Relaxed structures from a DFT study of N on O's site in ZrO2 (Pca21)

They can include metastable forms and reference structures, such as a clean host or a free molecule. Learned potentials proposed many of the starting structures, and made any amorphous part.

A periodic cell (NO63Zr32, charge +3), relaxed in r2SCAN:
96
Lattice="10.5722 0 0 5.2861 -10.1442 0 5.2861 0 -10.1948" pbc="T T T"
Zr 15.984 -3.919 -10.178
O 6.618 -0.149 -8.991
O 14.698 -9.981 -8.947
O 19.928 -9.939 -8.934
O 11.917 -5.284 -8.942
O 17.294 -5.27 -8.891
O 14.606 -5.046 -8.906
O 9.288 -4.791 -8.926
O 12.023 -0.175 -8.926
O 16.511 -7.922 -8.39
O 8.804 -7.304 -8.416
O 5.96 -2.905 -8.356
O 11.269 -2.904 -8.402
O 13.921 -2.228 -8.401
O 8.57 -2.062 -8.303
O 13.391 -7.289 -8.181
Zr 13.167 -9.351 -7.675
Zr 18.327 -8.947 -7.66
Zr 13.036 -3.909 -7.662
Zr 7.747 -3.833 -7.662
Zr 5.078 -1.202 -7.662
Zr 15.779 -6.209 -7.559
Zr 10.327 -6.083 -7.589
Zr 10.483 -1.224 -7.629
N 12.101 -7.524 -7.529
O 9.124 -9.952 -6.39
O 6.521 -5.227 -6.357
O 9.147 -4.87 -6.359
O 14.46 -4.837 -6.362
O 6.508 -0.194 -6.387
O 11.797 -0.153 -6.377
O 14.484 -10.013 -6.308
O 11.808 -5.201 -6.328
O 12.475 -7.815 -6.162
O 7.201 -7.906 -5.864
O 9.874 -7.281 -5.86
O 12.502 -2.845 -5.881
O 15.125 -7.256 -5.829
O 7.226 -2.887 -5.808
O 4.585 -2.153 -5.816
O 9.882 -2.212 -5.821
Zr 10.659 -9.003 -5.097
Zr 16.029 -8.951 -5.081
Zr 8.102 -6.265 -5.067
Zr 13.428 -6.132 -5.064
Zr 10.752 -3.868 -5.058
Zr 5.458 -3.839 -5.083
Zr 8.108 -1.234 -5.054
Zr 13.358 -1.188 -5.106
O 6.707 -0.167 -3.851
O 9.351 -9.951 -3.826
O 14.644 -9.967 -3.81
O 6.717 -5.265 -3.823
O 12.03 -5.242 -3.779
O 9.385 -4.915 -3.807
O 14.65 -4.872 -3.814
O 12.009 -0.17 -3.836
O 11.323 -7.916 -3.4
O 13.942 -7.287 -3.36
O 6.011 -7.967 -3.254
O 8.654 -7.28 -3.263
O 6.014 -2.877 -3.269
O 11.318 -2.876 -3.281
O 3.355 -2.188 -3.276
O 8.66 -2.224 -3.285
Zr 13.045 -8.956 -2.588
Zr 5.119 -6.279 -2.57
Zr 7.776 -3.912 -2.562
Zr 5.123 -1.192 -2.56
Zr 10.413 -1.214 -2.582
Zr 7.772 -8.969 -2.539
Zr 10.431 -6.266 -2.534
Zr 13.066 -3.873 -2.515
O 9.144 -9.969 -1.28
O 14.42 -9.989 -1.306
O 6.512 -5.292 -1.293
O 3.867 -4.926 -1.274
O 9.139 -4.889 -1.271
O 1.219 -0.231 -1.321
O 6.511 -0.198 -1.296
O 11.772 -5.265 -1.242
O 12.476 -7.93 -0.784
O 4.554 -7.302 -0.756
O 9.784 -7.295 -0.701
O 1.921 -2.914 -0.686
O 7.202 -2.908 -0.735
O 4.547 -2.211 -0.741
O 9.863 -2.204 -0.73
O 7.143 -7.996 -0.635
Zr 5.35 -9.077 -0.161
Zr 8.017 -6.243 -0.074
Zr 10.755 -8.968 -0.04
Zr 13.373 -6.253 -0.005
Zr 5.437 -3.905 -0.038
Zr 2.807 -1.22 -0.046
Zr 8.075 -1.222 -0.021

A periodic cell (NO63Zr32, charge +3), relaxed in r2SCAN:
96
Lattice="10.5722 0 0 5.2861 -10.1442 0 5.2861 0 -10.1948" pbc="T T T"
Zr 8.068 -1.194 -10.183
O 9.245 -4.741 -8.967
O 11.967 -10.074 -8.942
O 14.708 -9.978 -8.918
O 19.948 -9.917 -8.945
O 11.914 -5.33 -8.939
O 17.249 -5.253 -8.91
O 14.597 -4.91 -8.931
O 12.026 -0.181 -8.921
O 16.613 -7.909 -8.416
O 8.834 -7.268 -8.381
O 13.828 -7.314 -8.407
O 11.268 -2.925 -8.402
O 5.993 -2.81 -8.415
O 13.929 -2.17 -8.371
O 8.585 -2.086 -8.305
Zr 13.257 -9.093 -7.662
Zr 18.349 -8.94 -7.669
Zr 15.675 -6.249 -7.66
Zr 10.316 -5.965 -7.66
Zr 13.051 -3.879 -7.684
Zr 7.699 -3.829 -7.671
Zr 10.482 -1.216 -7.65
Zr 5.119 -1.139 -7.655
N 11.131 -7.86 -6.74
O 14.507 -9.969 -6.358
O 9.157 -9.942 -6.371
O 6.451 -5.246 -6.375
O 11.808 -5.201 -6.367
O 9.114 -4.888 -6.376
O 14.441 -4.833 -6.379
O 6.633 -0.273 -6.38
O 11.816 -0.147 -6.381
O 12.385 -7.838 -5.989
O 7.264 -7.899 -5.861
O 10.145 -7.253 -5.877
O 15.065 -7.3 -5.879
O 12.512 -2.855 -5.87
O 7.234 -2.932 -5.788
O 9.893 -2.203 -5.835
O 4.61 -2.13 -5.822
Zr 16.049 -8.945 -5.091
Zr 7.992 -6.19 -5.052
Zr 13.426 -6.125 -5.083
Zr 10.754 -3.868 -5.067
Zr 5.433 -3.838 -5.098
Zr 8.136 -1.234 -5.115
Zr 13.362 -1.19 -5.107
Zr 10.749 -9.187 -5.041
O 9.343 -10.008 -3.791
O 14.649 -9.966 -3.846
O 6.698 -5.253 -3.827
O 12.012 -5.255 -3.809
O 9.36 -4.917 -3.842
O 14.645 -4.889 -3.827
O 6.722 -0.237 -3.826
O 12.011 -0.169 -3.832
O 8.661 -7.299 -3.362
O 13.937 -7.286 -3.353
O 11.303 -7.983 -3.339
O 6.018 -7.946 -3.284
O 11.303 -2.885 -3.292
O 3.355 -2.223 -3.294
O 8.656 -2.221 -3.296
O 5.99 -2.906 -3.239
Zr 13.045 -8.951 -2.583
Zr 5.11 -6.276 -2.551
Zr 10.423 -6.286 -2.576
Zr 10.406 -1.208 -2.598
Zr 7.786 -8.967 -2.548
Zr 7.78 -3.892 -2.546
Zr 13.056 -3.884 -2.526
Zr 5.107 -1.23 -2.513
O 14.426 -9.982 -1.316
O 6.508 -5.276 -1.297
O 11.775 -5.269 -1.268
O 3.853 -4.926 -1.286
O 9.15 -4.903 -1.293
O 1.208 -0.235 -1.307
O 6.502 -0.194 -1.279
O 9.122 -9.974 -1.247
O 12.502 -7.942 -0.766
O 9.817 -7.305 -0.786
O 9.847 -2.198 -0.754
O 7.141 -7.965 -0.708
O 4.551 -7.283 -0.745
O 1.923 -2.891 -0.714
O 7.205 -2.892 -0.725
O 4.528 -2.203 -0.711
Zr 5.363 -9.052 -0.181
Zr 5.443 -3.902 -0.063
Zr 10.755 -8.964 -0.034
Zr 8.078 -6.277 -0.047
Zr 13.349 -6.246 -0.004
Zr 10.707 -3.898 -0.025
Zr 8.083 -1.203 -0.011

A periodic cell (NO63Zr32, charge +2, atomic moments summing to 0.7 μB), relaxed in r2SCAN:
96
Lattice="10.5722 0 0 5.2861 -10.1442 0 5.2861 0 -10.1948" pbc="T T T"
O 14.749 -10.027 -8.973
O 6.702 -0.059 -8.995
O 19.974 -9.922 -8.943
O 11.947 -5.333 -8.914
O 17.267 -5.263 -8.922
O 14.616 -4.905 -8.925
O 9.277 -4.789 -8.95
O 12.051 -0.18 -8.938
O 13.979 -7.341 -8.465
O 16.637 -7.915 -8.432
O 8.809 -7.282 -8.391
O 11.279 -2.919 -8.406
O 5.991 -2.842 -8.41
O 13.934 -2.178 -8.385
O 8.61 -2.113 -8.334
Zr 13.269 -9.119 -7.748
Zr 18.345 -8.945 -7.677
Zr 15.7 -6.255 -7.663
Zr 13.049 -3.887 -7.685
Zr 7.722 -3.843 -7.686
Zr 5.142 -1.154 -7.661
Zr 10.302 -6.054 -7.558
Zr 10.484 -1.225 -7.648
N 11.674 -7.734 -7.339
O 14.495 -9.972 -6.368
O 9.151 -9.929 -6.391
O 6.492 -5.239 -6.38
O 9.127 -4.826 -6.36
O 14.451 -4.833 -6.382
O 6.557 -0.152 -6.4
O 11.813 -0.156 -6.396
O 11.804 -5.193 -6.33
O 12.405 -7.797 -6.175
O 7.187 -7.912 -5.862
O 15.066 -7.277 -5.867
O 12.507 -2.839 -5.876
O 7.214 -2.866 -5.841
O 9.884 -2.173 -5.817
O 4.6 -2.138 -5.833
O 9.828 -7.21 -5.73
Zr 10.657 -8.994 -5.114
Zr 16.033 -8.946 -5.111
Zr 8.061 -6.242 -5.079
Zr 13.428 -6.108 -5.077
Zr 5.465 -3.845 -5.115
Zr 10.743 -3.847 -5.065
Zr 8.093 -1.185 -5.118
Zr 13.369 -1.178 -5.125
O 6.694 -0.163 -3.864
O 12 -0.165 -3.857
O 9.349 -9.937 -3.836
O 14.624 -9.944 -3.848
O 6.697 -5.247 -3.818
O 12.021 -5.221 -3.801
O 9.358 -4.876 -3.819
O 14.645 -4.864 -3.837
O 11.327 -7.913 -3.4
O 13.937 -7.262 -3.356
O 5.993 -7.963 -3.264
O 8.615 -7.25 -3.25
O 6.006 -2.874 -3.281
O 11.306 -2.869 -3.279
O 3.352 -2.178 -3.299
O 8.635 -2.195 -3.304
Zr 7.776 -8.96 -2.552
Zr 13.045 -8.946 -2.604
Zr 5.131 -6.263 -2.562
Zr 10.42 -6.252 -2.58
Zr 7.775 -3.895 -2.558
Zr 5.125 -1.19 -2.569
Zr 10.394 -1.194 -2.615
Zr 13.069 -3.864 -2.527
O 9.142 -9.971 -1.288
O 14.433 -9.971 -1.321
O 6.514 -5.277 -1.283
O 11.786 -5.261 -1.274
O 3.866 -4.926 -1.292
O 9.152 -4.887 -1.279
O 1.221 -0.235 -1.34
O 6.511 -0.185 -1.305
O 12.516 -7.938 -0.788
O 9.854 -7.291 -0.797
O 4.56 -2.224 -0.763
O 9.865 -2.19 -0.762
O 7.17 -7.991 -0.661
O 4.576 -7.285 -0.74
O 1.939 -2.902 -0.709
O 7.215 -2.894 -0.727
Zr 5.388 -9.067 -0.175
Zr 10.768 -8.952 -0.047
Zr 8.102 -6.278 -0.032
Zr 13.377 -6.251 -0.013
Zr 5.449 -3.917 -0.039
Zr 10.714 -3.899 -0.026
Zr 2.821 -1.21 -0.029
Zr 8.096 -1.21 -0.021

A periodic cell (NO63Zr32, charge +1), relaxed in r2SCAN:
96
Lattice="10.5722 0 0 5.2861 -10.1442 0 5.2861 0 -10.1948" pbc="T T T"
Zr 13.321 -1.225 -10.19
Zr 13.468 -6.117 -10.059
O 12.301 -7.94 -9.732
O 14.617 -9.934 -8.955
O 6.635 -0.293 -8.959
O 19.858 -9.989 -8.912
O 17.308 -5.252 -8.919
O 11.992 -5.203 -8.876
O 9.355 -4.857 -8.922
O 14.658 -4.848 -8.912
O 11.969 -0.17 -8.942
N 11.349 -7.885 -8.58
O 16.576 -7.938 -8.399
O 8.665 -7.276 -8.401
O 5.986 -2.919 -8.355
O 11.285 -2.845 -8.41
O 8.628 -2.165 -8.389
O 13.912 -2.189 -8.361
O 13.985 -7.142 -8.17
Zr 13.063 -8.952 -7.745
Zr 18.326 -8.956 -7.654
Zr 10.4 -6.17 -7.654
Zr 5.138 -1.196 -7.664
Zr 10.403 -1.17 -7.67
Zr 15.752 -6.244 -7.606
Zr 7.77 -3.861 -7.645
Zr 13.05 -3.859 -7.606
O 9.168 -9.956 -6.399
O 14.448 -9.926 -6.387
O 11.777 -5.238 -6.351
O 9.142 -4.867 -6.355
O 14.453 -4.859 -6.357
O 6.528 -0.164 -6.417
O 11.796 -0.181 -6.401
O 6.538 -5.246 -6.343
O 9.864 -7.276 -5.893
O 7.231 -7.971 -5.813
O 12.507 -7.946 -5.849
O 7.216 -2.86 -5.823
O 12.49 -2.884 -5.818
O 4.592 -2.195 -5.827
O 9.868 -2.185 -5.85
O 15.215 -7.222 -5.742
Zr 10.767 -8.949 -5.153
Zr 13.402 -1.203 -5.163
Zr 16.008 -8.97 -5.109
Zr 8.102 -6.268 -5.104
Zr 13.388 -6.262 -5.124
Zr 5.456 -3.895 -5.092
Zr 10.719 -3.882 -5.08
Zr 8.107 -1.168 -5.13
O 9.362 -9.983 -3.877
O 11.999 -0.241 -3.886
O 14.654 -9.972 -3.821
O 6.724 -5.274 -3.813
O 12.008 -5.272 -3.816
O 9.368 -4.933 -3.812
O 14.646 -4.888 -3.814
O 6.715 -0.198 -3.847
O 11.264 -7.962 -3.295
O 8.646 -7.297 -3.286
O 13.932 -7.284 -3.304
O 6.007 -2.909 -3.252
O 11.28 -2.898 -3.261
O 3.355 -2.196 -3.299
O 8.665 -2.226 -3.3
O 6.056 -7.99 -3.21
Zr 7.833 -9.078 -2.732
Zr 13.032 -8.962 -2.581
Zr 5.126 -6.281 -2.574
Zr 7.787 -3.919 -2.565
Zr 13.069 -3.903 -2.572
Zr 5.128 -1.215 -2.572
Zr 10.404 -1.202 -2.554
Zr 10.413 -6.269 -2.541
O 14.34 -10.018 -1.296
O 9.113 -9.943 -1.315
O 11.802 -5.272 -1.263
O 3.883 -4.899 -1.27
O 9.203 -4.843 -1.264
O 6.465 -0.198 -1.286
O 1.235 -0.012 -1.337
O 6.56 -5.368 -1.237
O 12.441 -7.924 -0.768
O 4.556 -7.321 -0.797
O 1.926 -2.845 -0.765
O 9.672 -7.322 -0.727
O 7.231 -2.931 -0.743
O 4.577 -2.191 -0.739
O 9.887 -2.143 -0.699
Zr 5.269 -9.062 -0.02
Zr 10.732 -8.967 -0.025
Zr 13.386 -6.263 -0.009
Zr 5.454 -3.895 -0.024
Zr 10.772 -3.864 -0.017
Zr 2.79 -1.163 -0.02

A periodic cell (NO127Zr64, charge -1), relaxed in r2SCAN:
192
Lattice="0 10.1442 10.1948 0 10.1442 -10.1948 -10.5722 10.1442 0" pbc="T T T"
O -1.236 10.317 -8.927
O -3.864 15.03 -8.918
O -6.501 15.398 -8.919
O -9.147 20.03 -8.922
O -1.968 13.035 -8.369
O -7.211 18.083 -8.378
Zr -0.157 8.968 -7.662
Zr -2.799 11.328 -7.659
Zr -5.446 14.03 -7.653
Zr -8.087 16.4 -7.649
O -1.419 10.334 -6.374
O -4.071 15.028 -6.37
O -6.71 15.398 -6.366
O -9.345 20.084 -6.364
O -0.706 7.953 -5.821
O -3.345 12.333 -5.82
O -5.991 13.024 -5.828
O -0.702 13.043 -5.785
O -8.631 17.401 -5.819
O -3.354 17.41 -5.819
O -5.996 18.089 -5.826
O -8.609 22.457 -5.768
Zr -2.472 8.964 -5.107
Zr -5.118 11.331 -5.107
Zr -7.765 14.03 -5.102
Zr -2.475 14.038 -5.103
Zr -10.404 16.402 -5.101
Zr -5.121 16.399 -5.103
Zr -7.763 19.112 -5.109
Zr -10.401 21.475 -5.116
O -1.213 5.256 -3.824
O -3.853 9.958 -3.822
O -6.495 10.324 -3.831
O -1.213 10.335 -3.824
O -9.137 15.031 -3.817
O -3.858 15.03 -3.817
O -6.498 15.404 -3.814
O -1.212 15.405 -3.81
O -9.145 20.098 -3.818
O -3.859 20.1 -3.821
O -6.504 20.477 -3.815
O -9.146 25.172 -3.816
O -1.933 7.958 -3.274
O -4.576 12.332 -3.275
O -7.209 13.018 -3.294
O -1.941 13.034 -3.259
O -9.866 17.406 -3.274
O -4.578 17.406 -3.272
O -7.22 18.097 -3.272
O -1.934 18.096 -3.275
O -9.872 22.47 -3.258
O -7.226 23.18 -3.256
Zr -0.161 3.884 -2.553
Zr -2.801 6.256 -2.554
Zr -5.443 8.963 -2.556
Zr -0.156 8.962 -2.557
Zr -8.092 11.323 -2.565
Zr -2.802 11.331 -2.554
Zr -0.163 14.03 -2.551
Zr -2.802 16.402 -2.551
Zr -5.45 19.104 -2.553
Zr -8.095 21.473 -2.557
Zr -5.453 14.025 -2.548
Zr -8.092 16.399 -2.545
O -1.43 5.266 -1.276
O -4.066 9.957 -1.274
O -6.702 10.335 -1.284
O -1.424 10.332 -1.274
O -9.369 15.034 -1.267
O -4.074 15.028 -1.269
O -6.725 15.391 -1.261
O -1.43 15.401 -1.267
O -9.358 20.105 -1.272
O -4.081 20.101 -1.271
O -6.718 20.475 -1.271
O -9.357 25.17 -1.269
O -0.732 2.875 -0.761
O -8.626 12.352 -0.789
O -3.35 7.265 -0.728
O -5.991 7.951 -0.736
O -0.708 7.959 -0.725
O -3.346 12.333 -0.726
O -5.988 13.023 -0.725
O -0.704 13.027 -0.719
O -8.64 17.417 -0.732
O -3.354 17.402 -0.727
O -5.996 18.094 -0.726
O -0.706 18.089 -0.723
O -8.635 22.476 -0.721
O -3.359 22.478 -0.726
O -5.994 23.174 -0.721
O -8.635 27.542 -0.718
Zr -2.477 3.891 -0.004
Zr -5.124 6.26 0
Zr -7.763 8.966 -0.016
Zr -2.481 8.96 -0.005
Zr -5.124 11.326 -0.005
Zr -10.382 11.369 0.045
Zr -7.779 14.014 0.024
Zr -2.478 14.03 -0.004
Zr -10.411 16.4 0.003
Zr -5.126 16.397 0
Zr -7.771 19.106 -0.007
Zr -2.481 19.107 -0.008
Zr -10.408 21.472 -0.005
Zr -5.128 21.473 -0.007
Zr -7.767 24.177 -0.006
Zr -10.411 26.541 0
O -1.215 5.258 1.269
O -3.858 9.956 1.276
O -6.503 10.326 1.265
O -1.216 10.331 1.274
O -3.851 15.03 1.279
O -9.119 15.077 1.274
O -6.486 15.412 1.286
O -1.213 15.398 1.279
O -9.144 20.105 1.273
O -3.867 20.098 1.274
O -6.505 20.476 1.275
O -9.142 25.167 1.28
O -4.572 7.263 1.823
O -1.932 7.954 1.822
N -9.828 12.339 1.809
O -4.56 12.334 1.82
O -7.165 13.03 1.82
O -1.929 13.025 1.822
O -9.86 17.422 1.827
O -4.574 17.408 1.825
O -7.218 18.106 1.822
O -1.929 18.091 1.822
O -9.864 22.476 1.824
O -4.588 22.469 1.827
O -7.222 23.17 1.822
O -9.872 27.527 1.842
Zr -0.135 3.85 2.535
Zr -2.796 6.25 2.546
Zr -5.452 8.965 2.541
Zr -0.16 8.962 2.544
Zr -8.138 11.345 2.525
Zr -2.801 11.326 2.541
Zr -5.437 14.032 2.545
Zr -0.157 14.03 2.543
Zr -8.081 16.405 2.549
Zr -2.799 16.403 2.543
Zr -5.443 19.107 2.541
Zr -8.089 21.473 2.54
O -4.059 9.954 3.823
O -6.684 10.32 3.839
O -1.423 10.332 3.826
O -9.339 15.027 3.831
O -4.057 15.034 3.831
O -6.701 15.408 3.829
O -1.421 15.404 3.824
O -9.35 20.101 3.82
O -4.065 20.101 3.825
O -6.708 20.475 3.82
O -9.355 25.169 3.83
O -1.441 5.286 3.851
O -0.704 7.959 4.374
O -3.351 12.334 4.365
O -5.98 13.036 4.384
O -0.708 13.024 4.364
O -8.637 17.407 4.378
O -3.347 17.409 4.373
O -5.993 18.097 4.369
O -8.633 22.478 4.364
Zr -2.477 8.958 5.095
Zr -5.124 11.323 5.089
Zr -7.76 14.035 5.095
Zr -2.478 14.029 5.089
Zr -10.413 16.394 5.089
Zr -5.121 16.399 5.091
Zr -7.765 19.104 5.088
Zr -10.408 21.471 5.085
O -1.21 10.332 6.371
O -3.856 15.029 6.375
O -6.499 15.406 6.377
O -9.146 20.1 6.365
O -4.584 12.334 6.925
O -1.938 13.023 6.908
O -9.865 17.406 6.927
O -4.574 17.408 6.916
O -7.22 18.1 6.92
O -9.859 22.485 6.892
Zr -2.803 11.326 7.642
Zr -5.446 14.031 7.643
Zr -8.094 16.403 7.642
Zr -0.157 8.97 7.653
O -1.453 10.302 8.906
O -4.071 15.033 8.924
O -6.714 15.404 8.925
O -9.339 20.1 8.918

A periodic cell (NO127Zr64, charge +1), relaxed in r2SCAN:
192
Lattice="0 10.1442 10.1948 0 10.1442 -10.1948 -10.5722 10.1442 0" pbc="T T T"
O -1.185 10.362 -8.92
O -3.85 15.017 -8.915
O -6.498 15.405 -8.922
O -9.171 20.046 -8.916
O -1.804 12.984 -8.407
O -7.228 18.107 -8.359
Zr -0.183 8.939 -7.667
Zr -2.785 11.326 -7.654
Zr -5.443 14.033 -7.656
Zr -8.089 16.388 -7.654
O -1.421 10.329 -6.37
O -4.061 15.025 -6.366
O -6.713 15.386 -6.375
O -9.377 20.052 -6.351
O -6.694 20.391 -6.3
O -0.727 7.935 -5.844
O -3.34 12.34 -5.83
O -5.993 13.018 -5.838
O -0.699 13.04 -5.839
O -8.633 17.379 -5.812
O -3.358 17.414 -5.83
O -5.995 18.055 -5.819
O -8.619 22.408 -5.746
Zr -2.478 8.969 -5.099
Zr -5.122 11.331 -5.109
Zr -7.77 14.025 -5.111
Zr -2.476 14.038 -5.097
Zr -10.416 16.392 -5.113
Zr -5.119 16.38 -5.096
Zr -10.417 21.492 -5.087
Zr -7.766 19.044 -5.04
O -1.212 5.254 -3.821
O -3.863 9.962 -3.821
O -6.504 10.328 -3.831
O -1.22 10.333 -3.818
O -9.149 15.026 -3.832
O -3.859 15.02 -3.804
O -6.504 15.398 -3.819
O -1.217 15.406 -3.816
O -9.146 20.098 -3.811
O -3.857 20.108 -3.818
O -6.491 20.464 -3.791
O -9.148 25.167 -3.826
O -1.933 7.955 -3.278
O -4.59 12.337 -3.27
O -7.218 13.029 -3.29
O -1.935 13.024 -3.28
O -9.861 17.423 -3.298
O -4.576 17.407 -3.275
O -7.207 18.093 -3.25
O -1.94 18.098 -3.27
O -9.873 22.477 -3.254
O -7.203 23.16 -3.297
Zr -0.166 3.868 -2.576
Zr -5.453 8.97 -2.552
Zr -0.164 8.973 -2.555
Zr -8.095 11.323 -2.593
Zr -2.814 11.333 -2.553
Zr -8.108 16.405 -2.574
Zr -8.088 21.472 -2.556
Zr -2.798 6.26 -2.549
Zr -5.46 14.03 -2.54
Zr -0.167 14.037 -2.55
Zr -2.815 16.404 -2.544
Zr -5.431 19.101 -2.532
O -1.425 5.261 -1.272
O -4.078 9.962 -1.273
O -6.723 10.332 -1.271
O -1.437 10.35 -1.275
O -9.38 15.053 -1.298
O -6.728 15.441 -1.275
O -1.436 15.406 -1.269
O -9.359 20.111 -1.273
O -4.067 20.114 -1.269
O -6.714 20.475 -1.261
O -9.357 25.175 -1.278
O -4.093 15.031 -1.247
O -8.689 12.369 -0.869
O -0.728 2.864 -0.778
O -8.658 17.427 -0.753
O -3.352 7.268 -0.723
O -5.995 7.956 -0.719
O -0.724 7.989 -0.725
O -3.391 12.348 -0.726
O -6.075 13.025 -0.703
O -0.723 13.033 -0.718
O -3.373 17.409 -0.715
O -5.988 18.096 -0.711
O -0.711 18.094 -0.726
O -8.64 22.486 -0.733
O -3.356 22.488 -0.742
O -5.992 23.167 -0.739
O -8.637 27.547 -0.729
Zr -7.878 14.081 -0.109
Zr -2.469 3.887 -0.016
Zr -5.119 6.25 -0.013
Zr -7.765 8.944 -0.014
Zr -2.497 8.981 -0.006
Zr -10.368 11.339 -0.037
Zr -5.156 11.338 -0.021
Zr -2.488 14.036 -0.006
Zr -10.428 16.446 -0.008
Zr -5.144 16.389 0.021
Zr -7.769 19.106 -0.012
Zr -2.478 19.111 -0.025
Zr -10.413 21.477 -0.012
Zr -5.122 21.479 0.001
Zr -7.764 24.175 -0.011
Zr -10.409 26.538 -0.007
O -9.164 15.151 1.232
O -1.241 5.296 1.271
O -3.887 9.981 1.279
O -6.526 10.346 1.309
O -1.232 10.349 1.269
O -3.83 15.052 1.301
O -6.516 15.201 1.286
O -1.21 15.405 1.278
O -9.142 20.108 1.27
O -3.844 20.097 1.278
O -6.492 20.464 1.282
O -9.139 25.164 1.27
N -9.526 12.529 1.735
O -8.05 12.91 1.694
O -4.582 7.256 1.816
O -1.954 7.976 1.826
O -4.71 12.364 1.806
O -1.977 13.031 1.825
O -9.873 17.445 1.833
O -4.6 17.375 1.849
O -7.197 18.051 1.787
O -1.945 18.115 1.807
O -9.871 22.479 1.819
O -4.532 22.493 1.812
O -7.201 23.158 1.804
O -9.872 27.527 1.833
Zr -0.174 3.977 2.545
Zr -2.813 6.27 2.54
Zr -0.176 8.98 2.537
Zr -2.835 11.334 2.541
Zr -0.167 14.028 2.537
Zr -8.091 16.405 2.55
Zr -5.438 19.108 2.543
Zr -8.089 21.474 2.536
Zr -5.441 8.934 2.558
Zr -8.096 11.103 2.65
Zr -5.337 14.102 2.621
Zr -2.78 16.428 2.553
O -1.424 5.291 3.835
O -4.082 9.967 3.833
O -1.457 10.347 3.814
O -9.337 15.024 3.823
O -6.69 15.402 3.826
O -1.43 15.4 3.827
O -9.36 20.101 3.815
O -4.065 20.11 3.819
O -6.714 20.468 3.817
O -9.363 25.163 3.814
O -4.052 15.06 3.851
O -6.069 12.962 4.241
O -3.41 12.38 4.326
O -0.706 7.973 4.384
O -0.726 13.019 4.355
O -8.636 17.402 4.368
O -3.358 17.422 4.375
O -6 18.107 4.367
O -8.638 22.475 4.354
Zr -2.485 8.959 5.092
Zr -5.135 11.319 5.103
Zr -7.777 14.011 5.087
Zr -2.472 14.031 5.099
Zr -10.411 16.413 5.102
Zr -5.133 16.436 5.121
Zr -7.773 19.107 5.086
Zr -10.418 21.468 5.071
O -1.218 10.33 6.364
O -3.854 15.04 6.377
O -6.503 15.388 6.367
O -9.157 20.088 6.362
O -4.57 12.35 6.885
O -1.933 13.019 6.895
O -9.864 17.401 6.922
O -4.582 17.412 6.933
O -7.217 18.091 6.913
O -9.865 22.48 6.859
Zr -0.168 8.958 7.633
Zr -2.8 11.329 7.639
Zr -5.439 14.036 7.64
Zr -8.091 16.392 7.633
O -1.429 10.321 8.906
O -4.063 15.03 8.924
O -6.708 15.404 8.916
O -9.352 20.103 8.914
